Relaxed structures: Sn2SeTe

Biaxial strain was applied to a sheet of Sn2SeTe in its plane. Positive strain is tensile. Only the atoms relaxed in the strained cells.

A sheet of Sn2SeTe, relaxed in HSE06 (VASP):
8
Lattice="4.3514 0 0 0 4.5676 0 0 0 22.3617" pbc="T T F"
Sn 1.088 3.84 6.515
Se 3.264 1.107 6.567
Sn 3.264 1.284 9.288
Te 1.088 3.437 9.425
Te 3.264 1.13 12.937
Sn 1.088 3.284 13.073
Sn 3.264 0.727 15.847
Se 1.088 3.46 15.795

A sheet of Sn2SeTe, relaxed in PBEsol (Quantum ESPRESSO):
8
Lattice="4.32 0 0 0 4.3934 0 0 0 22.3617" pbc="T T F"
Se 3.24 1.108 6.622
Sn 1.08 3.586 6.66
Sn 3.24 1.19 9.379
Te 1.08 3.348 9.612
Te 3.24 1.045 12.75
Sn 1.08 3.203 12.983
Sn 3.24 0.808 15.702
Se 1.08 3.285 15.74

A sheet of Sn2SeTe, relaxed in r2SCAN (VASP):
8
Lattice="4.3522 0 0 0 4.6164 0 0 0 22.3617" pbc="T T F"
Sn 1.088 3.906 6.496
Se 3.264 1.109 6.573
Sn 3.264 1.321 9.301
Te 1.088 3.466 9.416
Te 3.264 1.15 12.946
Sn 1.088 3.295 13.061
Se 1.088 3.508 15.789
Sn 3.264 0.71 15.866

A sheet of Sn2SeTe, relaxed in LDA (GPAW):
8
Lattice="4.2772 0 0 0 4.3419 0 0 0 22.3617" pbc="T T F"
Se 3.208 1.085 6.676
Sn 1.069 3.52 6.701
Sn 3.208 1.162 9.414
Te 1.069 3.294 9.635
Te 3.208 1.048 12.727
Sn 1.069 3.18 12.948
Sn 3.208 0.821 15.661
Se 1.069 3.257 15.686

A sheet of Sn2SeTe, relaxed in r2SCAN-L (VASP):
8
Lattice="4.3468 0 0 0 4.6496 0 0 0 22.3617" pbc="T T F"
Sn 1.087 3.919 6.465
Se 3.26 1.095 6.556
Sn 3.26 1.324 9.285
Te 1.087 3.451 9.377
Te 3.26 1.198 12.985
Sn 1.087 3.326 13.077
Se 1.087 3.554 15.805
Sn 3.26 0.731 15.897

A sheet of Sn2SeTe, -2.4% biaxial strain in its plane, relaxed in HSE06 (VASP):
8
Lattice="4.2458 0 0 0 4.4613 0 0 0 22.3617" pbc="T T F"
Se 3.184 1.126 6.585
Sn 1.061 3.713 6.552
Sn 3.184 1.23 9.327
Te 1.061 3.391 9.496
Te 3.184 1.071 12.866
Sn 1.061 3.231 13.034
Sn 3.184 0.748 15.81
Se 1.061 3.336 15.776

A sheet of Sn2SeTe, -2.4% biaxial strain in its plane, relaxed in PBEsol (Quantum ESPRESSO):
8
Lattice="4.2168 0 0 0 4.2905 0 0 0 22.3617" pbc="T T F"
Se 3.163 1.079 6.606
Sn 1.054 3.319 6.664
Sn 3.163 1.103 9.367
Te 1.054 3.236 9.645
Te 3.163 1.055 12.717
Sn 1.054 3.188 12.995
Sn 3.163 0.972 15.697
Se 1.054 3.211 15.755

A sheet of Sn2SeTe, -2.4% biaxial strain in its plane, relaxed in r2SCAN (VASP):
8
Lattice="4.2466 0 0 0 4.5072 0 0 0 22.3617" pbc="T T F"
Sn 1.062 3.765 6.526
Se 3.185 1.12 6.585
Sn 3.185 1.251 9.34
Te 1.062 3.419 9.487
Te 3.185 1.089 12.875
Sn 1.062 3.256 13.022
Sn 3.185 0.742 15.835
Se 1.062 3.387 15.776

A sheet of Sn2SeTe, -2.4% biaxial strain in its plane, relaxed in LDA (GPAW):
8
Lattice="4.1743 0 0 0 4.2378 0 0 0 22.3617" pbc="T T F"
Se 3.131 1.059 6.664
Sn 1.044 3.235 6.703
Sn 3.131 1.072 9.403
Te 1.044 3.184 9.668
Te 3.131 1.054 12.694
Sn 1.044 3.166 12.958
Sn 3.131 1.003 15.658
Se 1.044 3.179 15.698

A sheet of Sn2SeTe, -2.4% biaxial strain in its plane, relaxed in r2SCAN-L (VASP):
8
Lattice="4.243 0 0 0 4.5375 0 0 0 22.3617" pbc="T T F"
Sn 1.061 3.812 6.48
Se 3.182 1.136 6.565
Sn 3.182 1.275 9.321
Te 1.061 3.435 9.433
Te 3.182 1.103 12.929
Sn 1.061 3.262 13.041
Se 1.061 3.402 15.797
Sn 3.182 0.726 15.882

A sheet of Sn2SeTe, -1.2% biaxial strain in its plane, relaxed in HSE06 (VASP):
8
Lattice="4.298 0 0 0 4.5162 0 0 0 22.3617" pbc="T T F"
Sn 1.074 3.797 6.534
Se 3.223 1.134 6.576
Sn 3.223 1.268 9.308
Te 1.074 3.432 9.461
Te 3.223 1.084 12.9
Sn 1.074 3.248 13.054
Sn 3.223 0.719 15.827
Se 1.074 3.382 15.786

A sheet of Sn2SeTe, -1.2% biaxial strain in its plane, relaxed in PBEsol (Quantum ESPRESSO):
8
Lattice="4.2686 0 0 0 4.3432 0 0 0 22.3617" pbc="T T F"
Se 3.201 1.094 6.615
Sn 1.067 3.465 6.662
Sn 3.201 1.151 9.374
Te 1.067 3.296 9.628
Te 3.201 1.048 12.733
Sn 1.067 3.192 12.987
Sn 3.201 0.879 15.699
Se 1.067 3.249 15.746

A sheet of Sn2SeTe, -1.2% biaxial strain in its plane, relaxed in r2SCAN (VASP):
8
Lattice="4.2988 0 0 0 4.5627 0 0 0 22.3617" pbc="T T F"
Sn 1.075 3.872 6.514
Se 3.224 1.151 6.583
Sn 3.224 1.319 9.324
Te 1.075 3.48 9.453
Te 3.224 1.082 12.908
Sn 1.075 3.243 13.038
Sn 3.224 0.691 15.848
Se 1.075 3.412 15.779

A sheet of Sn2SeTe, -1.2% biaxial strain in its plane, relaxed in LDA (GPAW):
8
Lattice="4.2256 0 0 0 4.2899 0 0 0 22.3617" pbc="T T F"
Se 3.169 1.059 6.671
Sn 1.056 3.396 6.701
Sn 3.169 1.113 9.412
Te 1.056 3.234 9.651
Te 3.169 1.056 12.71
Sn 1.056 3.176 12.95
Sn 3.169 0.894 15.661
Se 1.056 3.231 15.691

A sheet of Sn2SeTe, -1.2% biaxial strain in its plane, relaxed in r2SCAN-L (VASP):
8
Lattice="4.2951 0 0 0 4.5933 0 0 0 22.3617" pbc="T T F"
Sn 1.074 3.868 6.476
Se 3.221 1.119 6.562
Sn 3.221 1.299 9.304
Te 1.074 3.447 9.407
Te 3.221 1.146 12.954
Sn 1.074 3.294 13.058
Se 1.074 3.474 15.8
Sn 3.221 0.726 15.886

A sheet of Sn2SeTe, +1.2% biaxial strain in its plane, relaxed in HSE06 (VASP):
8
Lattice="4.4024 0 0 0 4.6259 0 0 0 22.3617" pbc="T T F"
Sn 1.101 3.927 6.493
Se 3.302 1.112 6.561
Sn 3.302 1.335 9.27
Te 1.101 3.47 9.386
Te 3.302 1.156 12.975
Sn 1.101 3.291 13.092
Se 1.101 3.514 15.8
Sn 3.302 0.699 15.868

A sheet of Sn2SeTe, +1.2% biaxial strain in its plane, relaxed in PBEsol (Quantum ESPRESSO):
8
Lattice="4.3723 0 0 0 4.4488 0 0 0 22.3617" pbc="T T F"
Se 3.279 1.108 6.628
Sn 1.093 3.681 6.658
Sn 3.279 1.219 9.38
Te 1.093 3.389 9.597
Te 3.279 1.06 12.765
Sn 1.093 3.23 12.982
Sn 3.279 0.768 15.703
Se 1.093 3.341 15.734

A sheet of Sn2SeTe, +1.2% biaxial strain in its plane, relaxed in r2SCAN (VASP):
8
Lattice="4.4032 0 0 0 4.6735 0 0 0 22.3617" pbc="T T F"
Sn 1.101 3.976 6.471
Se 3.302 1.1 6.563
Sn 3.302 1.361 9.277
Te 1.101 3.482 9.372
Te 3.302 1.192 12.99
Sn 1.101 3.313 13.085
Se 1.101 3.574 15.798
Sn 3.302 0.698 15.891

A sheet of Sn2SeTe, +1.2% biaxial strain in its plane, relaxed in LDA (GPAW):
8
Lattice="4.3282 0 0 0 4.3941 0 0 0 22.3617" pbc="T T F"
Se 3.246 1.099 6.682
Sn 1.082 3.627 6.701
Sn 3.246 1.202 9.415
Te 1.082 3.346 9.621
Te 3.246 1.048 12.741
Sn 1.082 3.192 12.946
Sn 3.246 0.767 15.661
Se 1.082 3.295 15.68

A sheet of Sn2SeTe, +1.2% biaxial strain in its plane, relaxed in r2SCAN-L (VASP):
8
Lattice="4.3995 0 0 0 4.7049 0 0 0 22.3617" pbc="T T F"
Sn 1.1 4.02 6.437
Se 3.3 1.121 6.55
Sn 3.3 1.405 9.266
Te 1.1 3.509 9.332
Te 3.3 1.196 13.029
Sn 1.1 3.3 13.096
Se 1.1 3.584 15.812
Sn 3.3 0.685 15.925

A sheet of Sn2SeTe, +2.4% biaxial strain in its plane, relaxed in HSE06 (VASP):
8
Lattice="4.4546 0 0 0 4.6807 0 0 0 22.3617" pbc="T T F"
Sn 1.114 3.998 6.478
Se 3.341 1.106 6.558
Sn 3.341 1.374 9.254
Te 1.114 3.492 9.353
Te 3.341 1.188 13.009
Sn 1.114 3.306 13.107
Se 1.114 3.574 15.803
Sn 3.341 0.683 15.884

A sheet of Sn2SeTe, +2.4% biaxial strain in its plane, relaxed in PBEsol (Quantum ESPRESSO):
8
Lattice="4.4241 0 0 0 4.5015 0 0 0 22.3617" pbc="T T F"
Se 3.318 1.107 6.634
Sn 1.106 3.767 6.658
Sn 3.318 1.247 9.378
Te 1.106 3.426 9.582
Te 3.318 1.076 12.78
Sn 1.106 3.255 12.984
Sn 3.318 0.735 15.704
Se 1.106 3.395 15.728

A sheet of Sn2SeTe, +2.4% biaxial strain in its plane, relaxed in r2SCAN (VASP):
8
Lattice="4.4554 0 0 0 4.7289 0 0 0 22.3617" pbc="T T F"
Sn 1.114 4.075 6.469
Se 3.342 1.126 6.572
Sn 3.342 1.433 9.273
Te 1.114 3.538 9.353
Te 3.342 1.191 13.009
Sn 1.114 3.296 13.088
Se 1.114 3.602 15.789
Sn 3.342 0.654 15.892

A sheet of Sn2SeTe, +2.4% biaxial strain in its plane, relaxed in LDA (GPAW):
8
Lattice="4.3796 0 0 0 4.4462 0 0 0 22.3617" pbc="T T F"
Se 3.285 1.097 6.687
Sn 1.095 3.71 6.701
Sn 3.285 1.229 9.415
Te 1.095 3.382 9.608
Te 3.285 1.064 12.754
Sn 1.095 3.217 12.947
Sn 3.285 0.736 15.661
Se 1.095 3.35 15.675

A sheet of Sn2SeTe, +2.4% biaxial strain in its plane, relaxed in r2SCAN-L (VASP):
8
Lattice="4.4516 0 0 0 4.7606 0 0 0 22.3617" pbc="T T F"
Sn 1.113 4.083 6.451
Se 3.339 1.11 6.566
Sn 3.339 1.432 9.27
Te 1.113 3.522 9.328
Te 3.339 1.239 13.034
Sn 1.113 3.328 13.092
Se 1.113 3.65 15.796
Sn 3.339 0.677 15.911
